Relaxed structures: BaSrNi2Sn2

Biaxial strain was applied to BaSrNi2Sn2 in the (001) plane. Positive strain is tensile. Indices refer to the conventional cell of the ordered crystal (Cm). The atoms and the rest of the lattice relaxed, so that the only stress is the imposed one.

BaSrNi2Sn2 (Cm), relaxed in r2SCAN (VASP) (doubtful):
{"group": "Cm", "cell": {"a": 12.48, "b": 4.418, "c": 5.867, "beta": 100.21}, "sites": [["Ba", "2a", 0.3845, 0.5, 0.6729], ["Ni", "2a", 0.2094, 0, 0.9008], ["Ni", "2a", 0.2914, 0.5, 0.1059], ["Sn", "2a", 0.1114, 0.5, 0.8294], ["Sn", "2a", 0.3909, 0, 0.1731], ["Sr", "2a", 0.1123, 0, 0.3178]]}

BaSrNi2Sn2 (Cm), relaxed in PBEsol (VASP):
{"group": "Cm", "cell": {"a": 12.125, "b": 4.388, "c": 5.721, "beta": 99.22}, "sites": [["Ba", "2a", 0.3798, 0.5, 0.6641], ["Ni", "2a", 0.2094, 0, 0.9012], ["Ni", "2a", 0.2924, 0.5, 0.105], ["Sn", "2a", 0.1047, 0.5, 0.8358], ["Sn", "2a", 0.3984, 0, 0.1663], ["Sr", "2a", 0.1154, 0, 0.3277]]}

BaSrNi2Sn2 (Cm), -0.75% biaxial strain in the (001) plane, relaxed in r2SCAN (VASP):
{"group": "Cm", "cell": {"a": 12.383, "b": 4.385, "c": 5.888, "beta": 99.39}, "sites": [["Ba", "2a", 0.3839, 0.5, 0.6709], ["Ni", "2a", 0.2103, 0, 0.9021], ["Ni", "2a", 0.2904, 0.5, 0.105], ["Sn", "2a", 0.1103, 0.5, 0.8313], ["Sn", "2a", 0.3921, 0, 0.1712], ["Sr", "2a", 0.113, 0, 0.3194]]}

BaSrNi2Sn2 (Cm), -0.75% biaxial strain in the (001) plane, relaxed in PBEsol (VASP):
{"group": "Cm", "cell": {"a": 12.034, "b": 4.355, "c": 5.749, "beta": 98.36}, "sites": [["Ba", "2a", 0.3795, 0.5, 0.6632], ["Ni", "2a", 0.2103, 0, 0.9017], ["Ni", "2a", 0.2913, 0.5, 0.1042], ["Sn", "2a", 0.1039, 0.5, 0.8366], ["Sn", "2a", 0.399, 0, 0.1654], ["Sr", "2a", 0.1161, 0, 0.3288]]}

BaSrNi2Sn2 (Cm), +0.75% biaxial strain in the (001) plane, relaxed in r2SCAN (VASP):
{"group": "Cm", "cell": {"a": 12.572, "b": 4.451, "c": 5.845, "beta": 101.04}, "sites": [["Ba", "2a", 0.385, 0.5, 0.6744], ["Ni", "2a", 0.2084, 0, 0.8996], ["Ni", "2a", 0.2926, 0.5, 0.1072], ["Sn", "2a", 0.1124, 0.5, 0.8279], ["Sn", "2a", 0.39, 0, 0.1744], ["Sr", "2a", 0.1117, 0, 0.3165]]}

BaSrNi2Sn2 (Cm), +0.75% biaxial strain in the (001) plane, relaxed in PBEsol (VASP):
{"group": "Cm", "cell": {"a": 12.216, "b": 4.421, "c": 5.694, "beta": 100.16}, "sites": [["Ba", "2a", 0.3801, 0.5, 0.665], ["Ni", "2a", 0.2084, 0, 0.9006], ["Ni", "2a", 0.2937, 0.5, 0.1058], ["Sn", "2a", 0.1055, 0.5, 0.8347], ["Sn", "2a", 0.3977, 0, 0.1673], ["Sr", "2a", 0.1146, 0, 0.3265]]}

BaSrNi2Sn2 (Cm), +1.5% biaxial strain in the (001) plane, relaxed in r2SCAN (VASP) (doubtful):
{"group": "Cm", "cell": {"a": 12.668, "b": 4.484, "c": 5.823, "beta": 101.83}, "sites": [["Ba", "2a", 0.3854, 0.5, 0.6756], ["Ni", "2a", 0.2074, 0, 0.8986], ["Ni", "2a", 0.2938, 0.5, 0.1079], ["Sn", "2a", 0.1133, 0.5, 0.827], ["Sn", "2a", 0.3892, 0, 0.1752], ["Sr", "2a", 0.1111, 0, 0.3156]]}

BaSrNi2Sn2 (Cm), +1.5% biaxial strain in the (001) plane, relaxed in PBEsol (VASP):
{"group": "Cm", "cell": {"a": 12.308, "b": 4.454, "c": 5.669, "beta": 101.13}, "sites": [["Ba", "2a", 0.3803, 0.5, 0.6658], ["Ni", "2a", 0.2073, 0, 0.9002], ["Ni", "2a", 0.2951, 0.5, 0.1065], ["Sn", "2a", 0.1062, 0.5, 0.8337], ["Sn", "2a", 0.3972, 0, 0.1683], ["Sr", "2a", 0.1138, 0, 0.3254]]}

BaSrNi2Sn2 (Cm), +1.5% biaxial strain in the (001) plane, other dimensions held, relaxed in r2SCAN (VASP):
{"group": "Cm", "cell": {"a": 12.665, "b": 4.484, "c": 5.87, "beta": 100.33}, "sites": [["Ba", "2a", 0.3866, 0.5, 0.6771], ["Ni", "2a", 0.2086, 0, 0.8994], ["Ni", "2a", 0.2918, 0.5, 0.1062], ["Sn", "2a", 0.1145, 0.5, 0.8282], ["Sn", "2a", 0.3871, 0, 0.1744], ["Sr", "2a", 0.1114, 0, 0.3148]]}

BaSrNi2Sn2 (Cm), +1.5% biaxial strain in the (001) plane, other dimensions held, relaxed in PBEsol (VASP):
{"group": "Cm", "cell": {"a": 12.307, "b": 4.454, "c": 5.723, "beta": 99.36}, "sites": [["Ba", "2a", 0.3817, 0.5, 0.6676], ["Ni", "2a", 0.2088, 0, 0.9006], ["Ni", "2a", 0.2928, 0.5, 0.1049], ["Sn", "2a", 0.1076, 0.5, 0.8352], ["Sn", "2a", 0.395, 0, 0.1669], ["Sr", "2a", 0.1141, 0, 0.3247]]}
